Trigonal Fe3Co5Pd2 from first principles

The starting structure is that of Co (P6_3/mmc), with 1/5 of the Co replaced by Pd and 3/10 of the Co replaced by Fe in one ordered arrangement.

Structure relaxed by r2SCAN in our DFT code. Also run on that structure: PBEsol+SOC (VASP). Relaxed separately: PBEsol (our DFT code) and the machine-learned potential SevenNet-0.

Computing times, on virtual CPUs of a shared AMD EPYC server
Method | k-points | One run
r2SCAN (our DFT code) | 13×13×2 | 1.8 min on 2 CPUs
r2SCAN (VASP) | 13×13×2 | not given
PBEsol (our DFT code) | 13×13×2 | 2.2 min on 1 CPU
PBEsol+SOC (VASP) | 13×13×2 | not given
r2SCAN (our DFT code, second run) | 13×13×2 | 90 s on 2 CPUs
HSE06 (our DFT code) | 12×12×2 | 1.7 min on 16 CPUs
SevenNet-0 | n/a | under 1 s on 1 CPU
One run is the wall time to compute the 10-atom cell from scratch, at fixed geometry with those k-points, plus any analysis of its bands, orbitals and charges, which differs between methods.

r2SCAN tends to overstate a metal's moments. The density of states is a broadened average over interpolated bands, and can be 20% or more from the value at the Fermi level itself. Bulk Fe3Co5Pd2 was computed with parallel spins. At its relaxed geometry under PBEsol, the lower of two antiparallel starts ends within 15 meV per magnetic atom, so the true order is left open.

The crystal is trigonal (P3m1). Its primitive cell in extended XYZ format, in Å:
10
Lattice="2.6054 0 0 -1.3027 2.2564 0 0 0 20.6678" pbc="T T T"
Fe 1.303 0.752 7.128
Fe 1.303 0.752 11.125
Fe 1.303 0.752 19.871
Co 0 1.504 1.283
Co 1.303 0.752 3.169
Co 0 1.504 5.197
Co 0 1.504 9.066
Co 1.303 0.752 15.499
Pd 0 1.504 13.342
Pd 0 1.504 17.658

Property | Method and value
Formation energy (eV/atom) | r2SCAN gives 0.091, PBEsol gives 0.122, SevenNet-0 gives 0.136
Bulk modulus (GPa) | SevenNet-0 gives 135
Density of states within 0.4 eV of E_F (states/eV per atom) | r2SCAN gives 0.90, PBEsol gives 1.26, PBEsol+SOC gives 1.23

The hybrid HSE06 in our DFT code disagrees on the density of states within 0.4 eV of E_F, giving 0.39 states/eV per atom.

At 0 K, SevenNet-0 finds no imaginary vibration at the zone centre. In r2SCAN it is unstable against its elements.